Computed properties of CoNi3Cu2Sn2 (Fmmm)

CoNi3Cu2Sn2 was derived from Ni2CuSn (P4/mmm) by replacing 25% of the Ni by Co in an ordered pattern.

The geometry is from PBEsol (420 eV cutoff) under symmetry constraints. Values from the machine-learned potential MACE-MPA-0 and r2SCAN follow a separate relaxation.

Computing times, on virtual CPUs of a shared AMD EPYC server
Method | k-points | One run
PBEsol | 10×10×10 | 1.8 min on 1 CPU
r2SCAN | 10×10×10 | 83 s on 1 CPU
MACE-MPA-0 | n/a | under 1 s on 1 CPU
One run is the wall time to compute the 8-atom cell from scratch, at fixed geometry with those k-points, plus any analysis of its bands, orbitals and charges, which differs between methods.

The properties listed below are for a state with no moment on Co or Ni. The density of states is a broadened average over interpolated bands, and can be 20% or more from the value at the Fermi level itself.

Property | PBEsol | MACE-MPA-0 | r2SCAN
Formation energy (eV/atom) | −0.106 | −0.063 | 0.005
Volume per atom (Å³) | 12.73 | 13.30 | 12.87
Bulk modulus (GPa) | 177 | 143 | n/a
Density of states within 0.4 eV of E_F (states/eV per atom) | 0.53 | n/a | 0.49
Shear modulus (GPa) | 76 | 62 | n/a
Debye temperature from elasticity (K) | 397 | 363 | n/a

It has no band gap in PBEsol, and the states at the Fermi level are mainly Ni d and Co d.

At 0 K, PBEsol finds no imaginary vibration at the zone centre. Its PBEsol energy of mixing from Ni2CuSn and Co2CuSn in the P4/mmm structure is −14 meV/atom.

The crystal is orthorhombic (Fmmm). Its primitive cell in extended XYZ format, in Å:
8
Lattice="3.781 0 3.5393 0 3.8052 3.5393 0 -3.8052 3.5393" pbc="T T T"
Co 0 1.903 1.77
Ni 0 -1.903 1.77
Ni 1.891 0 1.77
Ni 1.891 0 5.309
Cu 0 0 0
Cu 0 0 3.539
Sn 1.891 -1.903 3.539
Sn 1.891 1.903 3.539